Relaxed structures: ErNi2P2

The amount of Zn in ErNi2P2 was varied, by putting it in place of one Ni atom in cells of 25 and 10 atoms. In each cell the atoms and the lattice relaxed.

ErNi2P2 (I4/mmm), spin-polarized, relaxed in PBEsol (our DFT code):
{"group": "I4/mmm", "cell": {"a": 3.809, "c": 9.303}, "sites": [["Er", "2a", 0, 0, 0], ["Ni", "4d", 0, 0.5, 0.25], ["P", "4e", 0, 0, 0.3776]]}

ErNi2P2 (I4/mmm), spin-polarized, relaxed in r2SCAN (VASP):
{"group": "I4/mmm", "cell": {"a": 3.843, "c": 9.267}, "sites": [["Er", "2a", 0, 0, 0], ["Ni", "4d", 0, 0.5, 0.25], ["P", "4e", 0, 0, 0.3768]]}

Zn substituting for Ni in ErNi2P2 (I4/mmm), 25% Zn, spin-polarized, relaxed in PBEsol (our DFT code):
10
Lattice="-1.9197 -1.9197 -4.7738 1.9197 1.9197 -4.7738 3.8298 -3.8298 0" pbc="T T T"
P 1.841 -1.913 -8.408
P 0.002 -0.074 -5.914
Er 1.924 -1.924 -4.774
P 0.074 -0.002 -3.634
Zn 1.912 -3.832 -2.387
Ni -0.002 -1.917 -2.387
Ni 3.832 -1.912 -2.387
Ni 1.917 0.002 -2.387
P 1.913 -1.841 -1.14
Er 3.821 -3.821 0
